Relaxed structures: W

In pure W, one W atom in 32 (12-fold site) was replaced by Li or Ni. All runs used one cell of 32 atoms, in which the atoms and the lattice relaxed.

Li substituting for W (12-fold site) in W (Pm-3n), 1 in 32, relaxed in r2SCAN (our DFT code):
{"group": "Im-3", "cell": {"a": 10.079}, "sites": [["Li", "2a", 0, 0, 0], ["W", "6b", 0, 0, 0.5], ["W", "8c", 0.25, 0.25, 0.25], ["W", "24g", 0, 0.2472, 0.1253], ["W", "24g", 0, 0.2505, 0.3755]]}

Li substituting for W (12-fold site) in W (Pm-3n), 1 in 32, relaxed in PBEsol (VASP):
{"group": "Im-3", "cell": {"a": 10.044}, "sites": [["Li", "2a", 0, 0, 0], ["W", "6b", 0, 0, 0.5], ["W", "8c", 0.25, 0.25, 0.25], ["W", "24g", 0, 0.2472, 0.1252], ["W", "24g", 0, 0.2506, 0.3753]]}

Li substituting for W (12-fold site) in W (Pm-3n), 1 in 32, relaxed in LDA (our DFT code):
{"group": "Im-3", "cell": {"a": 9.975}, "sites": [["Li", "2a", 0, 0, 0], ["W", "6b", 0, 0, 0.5], ["W", "8c", 0.25, 0.25, 0.25], ["W", "24g", 0, 0.2468, 0.1251], ["W", "24g", 0, 0.2506, 0.3753]]}

Li substituting for W (12-fold site) in W (Pm-3n), 1 in 32, relaxed in HSE06 (our DFT code):
{"group": "Im-3", "cell": {"a": 10.057}, "sites": [["Li", "2a", 0, 0, 0], ["W", "6b", 0, 0, 0.5], ["W", "8c", 0.25, 0.25, 0.25], ["W", "24g", 0, 0.2468, 0.1254], ["W", "24g", 0, 0.2503, 0.3759]]}

Ni substituting for W (12-fold site) in W (Pm-3n), 1 in 32, relaxed in r2SCAN (our DFT code):
{"group": "Im-3", "cell": {"a": 10.068}, "sites": [["Ni", "2a", 0, 0, 0], ["W", "6b", 0, 0, 0.5], ["W", "8c", 0.25, 0.25, 0.25], ["W", "24g", 0, 0.2467, 0.1249], ["W", "24g", 0, 0.2505, 0.3754]]}

Ni substituting for W (12-fold site) in W (Pm-3n), 1 in 32, relaxed in PBEsol (VASP):
{"group": "Im-3", "cell": {"a": 10.034}, "sites": [["Ni", "2a", 0, 0, 0], ["W", "6b", 0, 0, 0.5], ["W", "8c", 0.25, 0.25, 0.25], ["W", "24g", 0, 0.2466, 0.1249], ["W", "24g", 0, 0.2506, 0.3753]]}

Ni substituting for W (12-fold site) in W (Pm-3n), 1 in 32, relaxed in LDA (our DFT code):
{"group": "Im-3", "cell": {"a": 9.966}, "sites": [["Ni", "2a", 0, 0, 0], ["W", "6b", 0, 0, 0.5], ["W", "8c", 0.25, 0.25, 0.25], ["W", "24g", 0, 0.2462, 0.1248], ["W", "24g", 0, 0.2506, 0.3753]]}

Ni substituting for W (12-fold site) in W (Pm-3n), 1 in 32, relaxed in HSE06 (our DFT code):
{"group": "Im-3", "cell": {"a": 10.048}, "sites": [["Ni", "2a", 0, 0, 0], ["W", "6b", 0, 0, 0.5], ["W", "8c", 0.25, 0.25, 0.25], ["W", "24g", 0, 0.2469, 0.125], ["W", "24g", 0, 0.2505, 0.3755]]}
